Crystal record: LaCuSe3 (R-3c)

This crystal was derived from LaCuO3 (R-3c) by replacing O by Se.

r2SCAN: meta-GGA DFT (VASP), gave the structure
HSE06: hybrid DFT (VASP), at the r2SCAN geometry
PBEsol: plane-wave DFT (Quantum ESPRESSO), relaxed for itself
MACE-MPA-0: machine-learned potential, relaxed for itself

Computing times, on virtual CPUs of a shared AMD EPYC server
Method | k-points | One run
r2SCAN (VASP) | 6×6×6 | not given
r2SCAN (GPAW) | 6×6×6 | 15 min on 8 CPUs
PBEsol (Quantum ESPRESSO) | 6×6×6 | not given
v2-sregTM (VASP) | 6×6×6 | not given
LAK (VASP) | 6×6×6 | not given
HSE06 (VASP) | 6×6×6 | not given
MACE-MPA-0 | n/a | under 1 s on 1 CPU
PBEsol+DMFT (w2dynamics) | 6×6×6 | not given
One run is the wall time to compute the 10-atom cell from scratch, at fixed geometry with those k-points, plus any analysis of its bands, orbitals and charges, which differs between methods. HSE06 (VASP) takes its exact exchange from every second k-point along each axis. DMFT's k-points and times are for primitive cells, which can have fewer atoms, and one run covers its bands and all the iterations of its loop.

The cell's proportions changed by 27% as it relaxed. HSE06 tends to make a metal's bands too wide and its moments too large, so a GGA is often nearer to measurement. The density of states is a broadened average over interpolated bands, and can be 20% or more from the value at the Fermi level itself.

Method | Formation energy (eV/atom) | Volume per atom (Å³) | Bulk modulus (GPa) | Density of states within 0.4 eV of E_F (states/eV per atom)
r2SCAN | −1.160 | 22.51 | n/a | 0.39
HSE06 | n/a | n/a | n/a | 0.29
PBEsol | −1.018 | 21.52 | n/a | 0.39
MACE-MPA-0 | −0.989 | 22.38 | 75 | n/a

It has no band gap in r2SCAN, and the states at the Fermi level are mainly Se p and Cu d. It has none in HSE06 either. Dynamical mean-field theory (PBEsol+DMFT in w2dynamics; U = 9.4 eV and J = 0.98 eV on Cu d; a static U of 3 eV on Se p; no 4f states) describes the paramagnet at 600 K. Such results depend on U and J, and some true Mott insulators stay metals. The paramagnet is a Fermi liquid. It has a mass enhancement of 1.0 and no large unscreened d moment.

At 0 K, MACE-MPA-0 finds no imaginary vibration in a supercell of 80 atoms.

The crystal is trigonal (R-3c). Its primitive cell in POSCAR format:
LaCuSe3
1.0
3.6821 2.1259 4.7934
-3.6821 2.1259 4.7934
0 -4.2517 4.7934
Se Cu La
6 2 2
Direct
0.25 0.8397 0.6603
0.8397 0.6603 0.25
0.6603 0.25 0.8397
0.75 0.1603 0.3397
0.3397 0.75 0.1603
0.1603 0.3397 0.75
0 0 0
0.5 0.5 0.5
0.25 0.25 0.25
0.75 0.75 0.75